Relaxed structures: SiGe

Biaxial strain was applied to SiGe in the (100) plane. Positive strain is tensile. Indices refer to the conventional cell of the ordered crystal (Amm2). On the cubic axes of the simpler crystal in which Si and Ge aren't told apart, (100) is of the type {110}. The atoms and the rest of the lattice relaxed, so that the only stress is the imposed one.

SiGe (Amm2), relaxed in PBE (GPAW):
{"group": "Amm2", "cell": {"a": 3.972, "b": 7.934, "c": 11.216}, "sites": [["Ge", "2a", 0, 0, 0.2498], ["Ge", "2b", 0.5, 0, 0.6283], ["Ge", "4e", 0.5, 0.2467, 0.9984], ["Si", "2a", 0, 0, 0.7533], ["Si", "2b", 0.5, 0, 0.1249], ["Si", "4d", 0, 0.2466, 0.8735]]}

SiGe (Amm2), relaxed in PBE+SOC (VASP):
{"group": "Amm2", "cell": {"a": 3.974, "b": 7.937, "c": 11.22}, "sites": [["Ge", "2a", 0, 0, 0.2498], ["Ge", "2b", 0.5, 0, 0.6285], ["Ge", "4e", 0.5, 0.2465, 0.9983], ["Si", "2a", 0, 0, 0.7535], ["Si", "2b", 0.5, 0, 0.1249], ["Si", "4d", 0, 0.2464, 0.8734]]}

SiGe (Amm2), relaxed in r2SCAN (GPAW):
{"group": "Amm2", "cell": {"a": 3.934, "b": 7.858, "c": 11.109}, "sites": [["Ge", "2a", 0, 0, 0.2498], ["Ge", "2b", 0.5, 0, 0.6278], ["Ge", "4e", 0.5, 0.2472, 0.9986], ["Si", "2a", 0, 0, 0.7528], ["Si", "2b", 0.5, 0, 0.1249], ["Si", "4d", 0, 0.2472, 0.8737]]}

SiGe (Amm2), relaxed in LDA (CP2K):
{"group": "Amm2", "cell": {"a": 3.88, "b": 7.753, "c": 10.955}, "sites": [["Ge", "2a", 0, 0, 0.2497], ["Ge", "2b", 0.5, 0, 0.6276], ["Ge", "4e", 0.5, 0.2473, 0.9988], ["Si", "2a", 0, 0, 0.7525], ["Si", "2b", 0.5, 0, 0.1249], ["Si", "4d", 0, 0.2476, 0.8739]]}

SiGe (Amm2), -1.2% biaxial strain in the (100) plane, relaxed in PBE (GPAW):
{"group": "Amm2", "cell": {"a": 3.995, "b": 7.839, "c": 11.082}, "sites": [["Ge", "2a", 0, 0, 0.2491], ["Ge", "2b", 0.5, 0, 0.629], ["Ge", "4e", 0.5, 0.2469, 0.9978], ["Si", "2a", 0, 0, 0.7529], ["Si", "2b", 0.5, 0, 0.1254], ["Si", "4d", 0, 0.2468, 0.874]]}

SiGe (Amm2), +1.2% biaxial strain in the (100) plane, relaxed in PBE (GPAW):
{"group": "Amm2", "cell": {"a": 3.952, "b": 8.029, "c": 11.351}, "sites": [["Ge", "2a", 0, 0, 0.2503], ["Ge", "2b", 0.5, 0, 0.6277], ["Ge", "4e", 0.5, 0.2465, 0.9989], ["Si", "2a", 0, 0, 0.7537], ["Si", "2b", 0.5, 0, 0.1244], ["Si", "4d", 0, 0.2464, 0.873]]}

SiGe (Amm2), +2.4% biaxial strain in the (100) plane, relaxed in PBE (GPAW):
{"group": "Amm2", "cell": {"a": 3.936, "b": 8.124, "c": 11.485}, "sites": [["Ge", "2a", 0, 0, 0.2507], ["Ge", "2b", 0.5, 0, 0.6272], ["Ge", "4e", 0.5, 0.2464, 0.9993], ["Si", "2a", 0, 0, 0.7541], ["Si", "2b", 0.5, 0, 0.124], ["Si", "4d", 0, 0.2462, 0.8726]]}

SiGe (Amm2), +2.4% biaxial strain in the (100) plane, relaxed in PBE+SOC (VASP):
{"group": "Amm2", "cell": {"a": 3.937, "b": 8.127, "c": 11.49}, "sites": [["Ge", "2a", 0, 0, 0.2507], ["Ge", "2b", 0.5, 0, 0.6275], ["Ge", "4e", 0.5, 0.2461, 0.9992], ["Si", "2a", 0, 0, 0.7543], ["Si", "2b", 0.5, 0, 0.124], ["Si", "4d", 0, 0.246, 0.8725]]}

SiGe (Amm2), +2.4% biaxial strain in the (100) plane, relaxed in r2SCAN (GPAW):
{"group": "Amm2", "cell": {"a": 3.897, "b": 8.047, "c": 11.376}, "sites": [["Ge", "2a", 0, 0, 0.2508], ["Ge", "2b", 0.5, 0, 0.6267], ["Ge", "4e", 0.5, 0.2469, 0.9996], ["Si", "2a", 0, 0, 0.7535], ["Si", "2b", 0.5, 0, 0.1241], ["Si", "4d", 0, 0.2469, 0.8729]]}

SiGe (Amm2), +2.4% biaxial strain in the (100) plane, relaxed in LDA (CP2K):
{"group": "Amm2", "cell": {"a": 3.843, "b": 7.939, "c": 11.216}, "sites": [["Ge", "2a", 0, 0, 0.2507], ["Ge", "2b", 0.5, 0, 0.6265], ["Ge", "4e", 0.5, 0.247, 0.9997], ["Si", "2a", 0, 0, 0.7533], ["Si", "2b", 0.5, 0, 0.1241], ["Si", "4d", 0, 0.2472, 0.873]]}

SiGe (Amm2), +2.4% biaxial strain in the (100) plane, other dimensions held, relaxed in PBE (GPAW):
{"group": "Amm2", "cell": {"a": 3.972, "b": 8.124, "c": 11.485}, "sites": [["Ge", "2a", 0, 0, 0.2504], ["Ge", "2b", 0.5, 0, 0.6276], ["Ge", "4e", 0.5, 0.2464, 0.9991], ["Si", "2a", 0, 0, 0.7539], ["Si", "2b", 0.5, 0, 0.1242], ["Si", "4d", 0, 0.2462, 0.8729]]}
